Hexagonal Hf6CrSnPb from first principles

This crystal was modelled from Hf6CrSn2 (P-62m) by replacing 50% of the Sn by Pb in an ordered pattern.

Structure relaxed by r2SCAN in the program VASP. Also run on that structure: LDA (GPAW). Relaxed separately: PBEsol (VASP) and the machine-learned potential PET-OMat-S.

Computing times, on virtual CPUs of a shared Intel Xeon server
Method | k-points | One run
r2SCAN (VASP) | 5×5×9 | not given
r2SCAN (GPAW) | 5×5×9 | 12 min on 8 CPUs
PBEsol (VASP) | 5×5×9 | not given
LDA (GPAW) | 5×5×9 | 4.1 min on 2 CPUs
OFR2 (VASP) | 5×5×9 | not given
rSCAN (VASP) | 5×5×9 | not given
PET-OMat-S | n/a | under 1 s on 1 CPU
One run is the wall time to compute the 9-atom cell from scratch, at fixed geometry with those k-points, plus any analysis of its bands, orbitals and charges, which differs between methods.

The properties listed below are for a state with no moment on Cr. The density of states is a broadened average over interpolated bands, and can be 20% or more from the value at the Fermi level itself.

Property | Method and value
Formation energy (eV/atom) | r2SCAN gives −0.151, PBEsol gives −0.189, PET-OMat-S gives −0.157
Volume per atom (Å³) | r2SCAN gives 21.15, PBEsol gives 20.66, PET-OMat-S gives 21.48
Bulk modulus (GPa) | PET-OMat-S gives 100
Density of states within 0.4 eV of E_F (states/eV per atom) | r2SCAN gives 0.78, PBEsol gives 0.85, LDA gives 0.89

It has no band gap in r2SCAN.

At 0 K, PET-OMat-S finds no imaginary vibration in a supercell of 18 atoms.

The crystal is hexagonal, P-6 (No. 174), with a = 7.953 Å, c = 3.475 Å. Its sites are Cr 1a (0, 0, 0); Pb 1f (2/3, 1/3, 1/2); Sn 1d (1/3, 2/3, 1/2); Hf 3j (0.0076, 0.6311, 0), 3k (0.0005, 0.2441, 1/2).